Relaxed structures: Ag4Cu

The outermost plane of Ag on both faces of a (0001) film of Ag4Cu was replaced by Li, Pd or Au. The film has 5 atoms in its cell. They relaxed, at the in-plane lattice that an earlier step gave it.

A (0001) film of Ag4Cu, about 11 Å thick ({111} on the underlying cubic axes), relaxed in PBEsol:
5
Lattice="2.8224 0 0 -1.4112 2.4443 0 0 0 21.9932" pbc="T T F"
Ag 0 0 6.513
Ag 1.411 0.815 8.89
Cu 0 1.63 10.997
Ag 0 0 13.103
Ag 1.411 0.815 15.48

A (0001) film of Ag4Cu, about 11 Å thick ({111} on the underlying cubic axes), with Li for the outermost Ag, relaxed in PBEsol:
5
Lattice="2.8224 0 0 -1.4112 2.4443 0 0 0 21.9682" pbc="T T F"
Li 0 0 6.721
Ag 1.411 0.815 8.854
Cu 0 1.63 10.984
Ag 0 0 13.114
Li 1.411 0.815 15.247

A (0001) film of Ag4Cu, about 11 Å thick ({111} on the underlying cubic axes), with Pd for the outermost Ag, relaxed in PBEsol:
5
Lattice="2.8224 0 0 -1.4112 2.4443 0 0 0 21.9682" pbc="T T F"
Pd 0 0 6.629
Ag 1.411 0.815 8.879
Cu 0 1.63 10.984
Ag 0 0 13.089
Pd 1.411 0.815 15.339

A (0001) film of Ag4Cu, about 11 Å thick ({111} on the underlying cubic axes), with Au for the outermost Ag, relaxed in PBEsol:
5
Lattice="2.8224 0 0 -1.4112 2.4443 0 0 0 21.9682" pbc="T T F"
Au 0 0 6.49
Ag 1.411 0.815 8.891
Cu 0 1.63 10.984
Ag 0 0 13.077
Au 1.411 0.815 15.478
